Relaxed structures: WMo

Films of WMo with (001) faces were cut to different thicknesses. Each has the bulk's composition, and bare surfaces. Indices refer to the conventional cell of the ordered crystal (Imma). On the cubic axes of the simpler crystal in which Mo and W aren't told apart, (001) is of the type {110}. The in-plane lattice was held at the bulk's, and all atoms relaxed.

The (001) surface of WMo (Imma), 4.4 Å film, relaxed in PBEsol (GPAW):
4
Lattice="4.4438 0 0 0 3.1423 0 0 0 15.2199" pbc="T T F"
Mo 3.333 0 6.555
W 1.111 1.571 6.642
W 3.333 1.571 8.578
Mo 1.111 0 8.665

The (001) surface of WMo (Imma), 8.9 Å film, relaxed in PBEsol (GPAW):
8
Lattice="4.4438 0 0 0 3.1423 0 0 0 19.6622" pbc="T T F"
Mo 3.333 0 6.548
W 1.111 1.571 6.602
Mo 1.111 0 8.719
W 3.333 1.571 8.706
Mo 1.111 1.571 10.944
W 3.333 0 10.956
W 1.111 0 13.06
Mo 3.333 1.571 13.114

The (001) surface of WMo (Imma), 13.3 Å film, relaxed in PBEsol (GPAW):
12
Lattice="4.4438 0 0 0 3.1423 0 0 0 24.1045" pbc="T T F"
Mo 3.333 0 6.557
W 1.111 1.571 6.614
Mo 1.111 0 8.718
W 3.333 1.571 8.703
W 3.333 0 10.94
Mo 1.111 1.571 10.94
W 1.111 0 13.165
Mo 3.333 1.571 13.165
Mo 3.333 0 15.387
W 1.111 1.571 15.402
Mo 1.111 0 17.548
W 3.333 1.571 17.491

The (001) surface of WMo (Imma), 17.8 Å film, relaxed in PBEsol (GPAW):
16
Lattice="4.4438 0 0 0 3.1423 0 0 0 28.5469" pbc="T T F"
Mo 3.333 0 6.546
W 1.111 1.571 6.609
Mo 1.111 0 8.713
W 3.333 1.571 8.701
W 3.333 0 10.94
Mo 1.111 1.571 10.941
W 1.111 0 13.159
Mo 3.333 1.571 13.16
Mo 3.333 0 15.387
W 1.111 1.571 15.388
Mo 1.111 0 17.606
W 3.333 1.571 17.607
W 3.333 0 19.845
Mo 1.111 1.571 19.834
W 1.111 0 21.938
Mo 3.333 1.571 22.001
